Computed properties of Ti2ZrNbSi8 (Cm)

Ti2ZrNbSi8 was derived from TiNbSi4 (Amm2; itself made from TiSi2 by substitution) by replacing 50% of the Nb by Zr in an ordered pattern.

Our DFT code relaxed the cell in r2SCAN, with our DFT code's soft PAW datasets, plane waves to 500 eV, Gaussian smearing of 0.1 eV. A copy was also relaxed with PBEsol (our DFT code) and the machine-learned potential SevenNet-l3i5.

Computing times, on virtual CPUs of a shared Intel Xeon (Granite Rapids) server
Method | k-points | One run
r2SCAN (our DFT code) | 7×7×5 | 2.6 min on 2 CPUs
r2SCAN (VASP) | 7×7×5 | not given
PBEsol (our DFT code) | 7×7×5 | 2.9 min on 1 CPU
r2SCAN+rVV10 (our DFT code) | 7×7×5 | 1.8 min on 1 CPU
SevenNet-l3i5 | n/a | under 1 s on 1 CPU
One run is the wall time to compute the 12-atom cell from scratch, at fixed geometry with those k-points, plus any analysis of its bands, orbitals and charges, which differs between methods.

The density of states is a broadened average over interpolated bands, and can be 20% or more from the value at the Fermi level itself.

The crystal is monoclinic (Cm). Its primitive cell in POSCAR format:
Ti2ZrNbSi8
1.0
3.6029 -3.5687 0
-3.6029 -3.5687 0
0 1.7843 -6.9826
Si Ti Zr Nb
8 2 1 1
Direct
0.025 0.5246 0.0992
0.5246 0.025 0.0992
0.2192 0.2192 0.8732
0.7178 0.7178 0.874
0.3786 0.876 0.5098
0.876 0.3786 0.5098
0.8764 0.8764 0.5109
0.3792 0.3792 0.5116
0.1987 0.698 0.7927
0.698 0.1987 0.7927
0.0526 0.0526 0.2105
0.5539 0.5539 0.2164

At 0 K, SevenNet-l3i5 finds no imaginary vibration in a supercell of 48 atoms. Its r2SCAN energy of mixing from TiNbSi4 and TiZrSi4 in the Amm2 structure is +5 meV/atom.

Property | r2SCAN | PBEsol | SevenNet-l3i5
Formation energy (eV/atom) | −0.531 | −0.645 | −0.582
Volume per atom (Å³) | 14.96 | 14.67 | 15.13
Bulk modulus (GPa) | n/a | n/a | 152
Density of states within 0.4 eV of E_F (states/eV per atom) | 0.32 | 0.34 | n/a

It has no band gap in r2SCAN.